Relaxed structures: In5As4Sb

The amount of Fe in In5As4Sb was varied, by putting it in place of one In atom (site 5 of 5) in cells of 30 and 10 atoms. In each cell the atoms and the lattice relaxed.

Fe substituting for In (site 5 of 5) in In5As4Sb (R3m), 6.67% Fe, spin-polarized, relaxed in PBE (VASP):
30
Lattice="-0.0013 -7.6234 -0.0003 -6.6014 -3.8128 0.0003 2.2011 -1.2708 -18.0957" pbc="T T T"
As -2.2 -8.897 -18.031
As 0.002 -5.082 -18.031
As -4.4 -5.084 -17.815
Fe -4.401 -5.083 -15.372
In -2.202 -8.894 -15.35
In -0.001 -5.082 -15.35
As -4.403 -10.365 -14.616
As -2.373 -6.254 -14.614
As 0.173 -2.441 -14.616
In -4.403 -10.19 -11.942
In -2.219 -6.343 -11.94
In 0.021 -2.528 -11.942
As -4.401 -7.643 -11.043
As -0.015 -7.615 -11.034
As -2.184 -3.803 -11.043
In -4.404 -7.632 -8.394
In -0.009 -7.619 -8.383
In -2.195 -3.806 -8.394
Sb -2.206 -8.896 -7.189
Sb -4.398 -5.085 -7.208
Sb -0.002 -5.077 -7.189
In -2.206 -8.898 -4.308
In -4.396 -5.086 -4.323
In 0 -5.077 -4.308
As -4.41 -10.174 -3.444
As -2.193 -6.358 -3.444
As 0.003 -2.53 -3.444
In -4.439 -10.189 -0.746
In -2.165 -6.374 -0.745
In 0.002 -2.498 -0.746
